Computed properties of GaIn4As3N2 (Imm2)

GaIn4As3N2 was modelled from GaAl4N5 (Imm2; itself made from AlN by substitution) by replacing Al by In, then replacing 60% of the N by As in an ordered pattern.

How was it computed?
We optimised the atoms and lattice with plane-wave r2SCAN in our DFT code, keeping the symmetry. For comparison we relaxed it with the hybrid HSE06 (our DFT code) and PBEsol (our DFT code).

Computing times, on virtual CPUs of a shared AMD EPYC server
Method | k-points | One run
r2SCAN (our DFT code) | 9×9×9 | 2.5 min on 2 CPUs
PBEsol (our DFT code) | 9×9×9 | 3.4 min on 1 CPU
r2SCAN+SOC (our DFT code) | 9×9×9 | 2.2 min on 6 CPUs
TASK (VASP) | 9×9×9 | not given
HSE06 (our DFT code) | 9×9×9 | 2 min on 16 CPUs
Hartree-Fock (our DFT code) | 5×5×5 | 2.5 min on 4 CPUs
One run is the wall time to compute the 10-atom cell from scratch, at fixed geometry with those k-points, plus any analysis of its bands, orbitals and charges, which differs between methods. Semilocal runs correct the energies, forces and stresses of Hartree-Fock (our DFT code) for a coarse k-mesh, and a single run's time leaves them out.

What does the calculation predict?
Formation energy (eV/atom): r2SCAN gives −0.186, HSE06 gives −0.099, PBEsol gives −0.057
Volume per atom (Å³): r2SCAN gives 21.30, HSE06 gives 21.22, PBEsol gives 21.07

It has no band gap in r2SCAN. It has none in HSE06 either. Hartree-Fock typically makes a semiconductor's gap 5.9 eV too wide. Hartree-Fock in our DFT code disagrees on the band gap, giving 4.38 eV.

What is known of its stability?
At 0 K, r2SCAN finds no imaginary vibration at the zone centre. Its r2SCAN energy of mixing from GaIn4N5 and GaIn4As5 in the Imm2 structure is +120 meV/atom.

Where are the atoms?
The crystal is orthorhombic (Imm2). Its primitive cell in POSCAR format:
GaIn4As3N2
1.0
-3.9304 0 0
0 0 -5.5334
1.9652 -9.7919 -2.7667
N As In Ga
2 3 4 1
Direct
0.9156 0.3315 0.8311
0.0844 0.1626 0.1689
0.299 0.9329 0.598
0.701 0.5308 0.402
0.5 0.789 0
0.4059 0.5447 0.8118
0.8238 0.2004 0.6476
0.1762 0.848 0.3524
0.5941 0.3565 0.1882
0 0.0537 0

Ga has 2 As at 2.45 and 2 N at 1.97 Å.